AgCo2AlO4 (C2/m)

AgCo2AlO4 was derived from CuCo2AlO4 (C2/m; itself made from PtCoO2 by substitution) by replacing Cu by Ag.

Structure relaxed by PBEsol in the program VASP.

Computing times, on virtual CPUs of a shared server
Method | k-points | One run
PBEsol (VASP) | 12×7×12 | 2.2 min on 4 CPUs
One run is the wall time to compute the 8-atom cell from scratch, at fixed geometry with those k-points, plus any analysis of its bands, orbitals and charges, which differs between methods.

The density of states is a broadened average over interpolated bands, and can be 20% or more from the value at the Fermi level itself. The properties listed below are for a state with no moment on Co.

Monoclinic, C2/m (No. 12), with a = 12.055 Å, b = 2.848 Å, c = 4.877 Å, β = 98.0°
O 4i (0.3371, 0, 0.445), 4i (0.1744, 0, 0.060)
Al 2d (0, 1/2, 1/2)
Co 4i (0.2481, 0, 0.747)
Ag 2a (0, 0, 0)

Property | PBEsol
Formation energy (eV/atom) | −1.050
Volume per atom (Å³) | 10.37
Density of states at E_F (states/eV per atom) | 0.33

It has no band gap in PBEsol, and the states at the Fermi level are mainly Co d and O p. The machine-learned potential MACE-MPA-0 has no result, as it relaxes the crystal to another structure.